Relaxed structures: PrYAl4

Biaxial strain was applied to PrYAl4 in the (001) plane. Positive strain is tensile. The atoms and the rest of the lattice relaxed, so that the only stress is the imposed one.

PrYAl4 (F-43m), -2% biaxial strain in the (001) plane, spin-polarized, relaxed in PBE (VASP):
{"group": "I-4m2", "cell": {"a": 5.507, "c": 8.027}, "sites": [["Al", "8i", 0, 0.2502, 0.3757], ["Pr", "2d", 0, 0.5, 0.75], ["Y", "2a", 0, 0, 0]]}

PrYAl4 (F-43m), -1% biaxial strain in the (001) plane, spin-polarized, relaxed in PBE (VASP):
{"group": "I-4m2", "cell": {"a": 5.563, "c": 7.981}, "sites": [["Al", "8i", 0, 0.25, 0.3756], ["Pr", "2d", 0, 0.5, 0.75], ["Y", "2a", 0, 0, 0]]}

PrYAl4 (F-43m), +1% biaxial strain in the (001) plane, spin-polarized, relaxed in PBE (VASP):
{"group": "I-4m2", "cell": {"a": 5.675, "c": 7.913}, "sites": [["Al", "8i", 0, 0.2492, 0.6253], ["Pr", "2c", 0, 0.5, 0.25], ["Y", "2a", 0, 0, 0]]}

PrYAl4 (F-43m), +2% biaxial strain in the (001) plane, spin-polarized, relaxed in PBE (VASP):
{"group": "I-4m2", "cell": {"a": 5.731, "c": 7.879}, "sites": [["Al", "8i", 0, 0.2487, 0.6258], ["Pr", "2c", 0, 0.5, 0.25], ["Y", "2a", 0, 0, 0]]}

PrYAl4 (F-43m), +2% biaxial strain in the (001) plane, other dimensions held, spin-polarized, relaxed in PBE (VASP):
{"group": "I-4m2", "cell": {"a": 5.731, "c": 7.947}, "sites": [["Al", "8i", 0, 0.249, 0.6255], ["Pr", "2c", 0, 0.5, 0.25], ["Y", "2a", 0, 0, 0]]}
